Relaxed structures: CdZn4S3Te2

In CdZn4S3Te2, every Zn atom was replaced by Be or Mg. Each began in the structure of CdZn4S3Te2, and the atoms and the lattice relaxed within its symmetry.

CdZn4S3Te2 (Imm2), relaxed in PBEsol (VASP):
{"group": "Imm2", "cell": {"a": 4.037, "b": 4.074, "c": 28.642}, "sites": [["Cd", "2a", 0, 0, 0.595], ["S", "2b", 0, 0.5, 0.3446], ["S", "2b", 0, 0.5, 0.5425], ["S", "2b", 0, 0.5, 0.7594], ["Te", "2b", 0, 0.5, 0.1605], ["Te", "2b", 0, 0.5, 0.9437], ["Zn", "2a", 0, 0, 0.2159], ["Zn", "2a", 0, 0, 0.3874], ["Zn", "2a", 0, 0, 0.8017], ["Zn", "2a", 0, 0, 0.9993]]}

CdZn4S3Te2 (Imm2), relaxed in optB88-vdW (SIESTA):
{"group": "Imm2", "cell": {"a": 4.126, "b": 4.162, "c": 29.366}, "sites": [["Cd", "2a", 0, 0, 0.5951], ["S", "2b", 0, 0.5, 0.3445], ["S", "2b", 0, 0.5, 0.5432], ["S", "2b", 0, 0.5, 0.7592], ["Te", "2b", 0, 0.5, 0.1599], ["Te", "2b", 0, 0.5, 0.9438], ["Zn", "2a", 0, 0, 0.2154], ["Zn", "2a", 0, 0, 0.3875], ["Zn", "2a", 0, 0, 0.8016], ["Zn", "2a", 0, 0, 0.9996]]}

CdMg4S3Te2 (Imm2), relaxed in optB88-vdW (SIESTA):
{"group": "Imm2", "cell": {"a": 4.323, "b": 4.329, "c": 29.81}, "sites": [["Cd", "2b", 0, 0.5, 0.5955], ["Mg", "2b", 0, 0.5, 0.0033], ["Mg", "2b", 0, 0.5, 0.2142], ["Mg", "2b", 0, 0.5, 0.3873], ["Mg", "2b", 0, 0.5, 0.8007], ["S", "2a", 0, 0, 0.3433], ["S", "2a", 0, 0, 0.5465], ["S", "2a", 0, 0, 0.7577], ["Te", "2a", 0, 0, 0.1562], ["Te", "2a", 0, 0, 0.9452]]}
